Relaxed structures: In

The outermost plane of In on both faces of a (111) film of In was replaced by Sn or Sb. The film has 8 atoms in its cell. They relaxed, at the in-plane lattice that an earlier step gave it.

A (111) film of In, about 9 Å thick, relaxed in PBE:
8
Lattice="5.3938 0 0 -2.6969 4.6712 0 0 0 20.7033" pbc="T T F"
In 2.697 1.557 6.689
In 0 3.114 7.576
In 0 0 8.674
In 2.697 1.557 9.893
In 0 3.114 10.81
In 0 0 12.029
In 2.697 1.557 13.127
In 0 3.114 14.015

A (111) film of In, about 9 Å thick, with Sn for the outermost In, relaxed in PBE:
8
Lattice="5.3938 0 0 -2.6969 4.6712 0 0 0 20.3251" pbc="T T F"
Sn 2.697 1.557 6.797
In 0 3.114 7.188
In 0 0 8.428
In 2.697 1.557 9.813
In 0 3.114 10.512
In 0 0 11.897
In 2.697 1.557 13.137
Sn 0 3.114 13.528

A (111) film of In, about 9 Å thick, with Sb for the outermost In, relaxed in PBE:
8
Lattice="5.3938 0 0 -2.6969 4.6712 0 0 0 20.3251" pbc="T T F"
Sb 2.697 1.557 7.022
In 0 3.114 7.066
In 0 0 8.544
In 2.697 1.557 9.987
In 0 3.114 10.338
In 0 0 11.781
In 2.697 1.557 13.259
Sb 0 3.114 13.303
